Relaxed structures: Mn3PtNi8

Biaxial strain was applied to Mn3PtNi8 in the (001) plane. Positive strain is tensile. The atoms and the rest of the lattice relaxed, so that the only stress is the imposed one.

Mn3PtNi8 (P4/mmm), +1.2% biaxial strain in the (001) plane, spin-polarized, relaxed in PBE (VASP):
{"group": "P4/mmm", "cell": {"a": 3.673, "c": 10.624}, "sites": [["Mn", "1a", 0, 0, 0], ["Mn", "2g", 0, 0, 0.3379], ["Ni", "2e", 0, 0.5, 0.5], ["Ni", "2h", 0.5, 0.5, 0.338], ["Ni", "4i", 0, 0.5, 0.1758], ["Pt", "1c", 0.5, 0.5, 0]]}

Mn3PtNi8 (P4/mmm), +2.4% biaxial strain in the (001) plane, spin-polarized, relaxed in PBE (VASP):
{"group": "P4/mmm", "cell": {"a": 3.717, "c": 10.473}, "sites": [["Mn", "1a", 0, 0, 0], ["Mn", "2g", 0, 0, 0.338], ["Ni", "2e", 0, 0.5, 0.5], ["Ni", "2h", 0.5, 0.5, 0.3382], ["Ni", "4i", 0, 0.5, 0.1761], ["Pt", "1c", 0.5, 0.5, 0]]}

Mn3PtNi8 (P4/mmm), +3.6% biaxial strain in the (001) plane, spin-polarized, relaxed in PBE (VASP):
{"group": "P4/mmm", "cell": {"a": 3.76, "c": 10.318}, "sites": [["Mn", "1a", 0, 0, 0], ["Mn", "2g", 0, 0, 0.3383], ["Ni", "2e", 0, 0.5, 0.5], ["Ni", "2h", 0.5, 0.5, 0.3383], ["Ni", "4i", 0, 0.5, 0.1764], ["Pt", "1c", 0.5, 0.5, 0]]}

Mn3PtNi8 (P4/mmm), +3.6% biaxial strain in the (001) plane, other dimensions held, spin-polarized, relaxed in PBE (VASP):
{"group": "P4/mmm", "cell": {"a": 3.76, "c": 10.773}, "sites": [["Mn", "1a", 0, 0, 0], ["Mn", "2g", 0, 0, 0.3377], ["Ni", "2e", 0, 0.5, 0.5], ["Ni", "2h", 0.5, 0.5, 0.3376], ["Ni", "4i", 0, 0.5, 0.1753], ["Pt", "1c", 0.5, 0.5, 0]]}
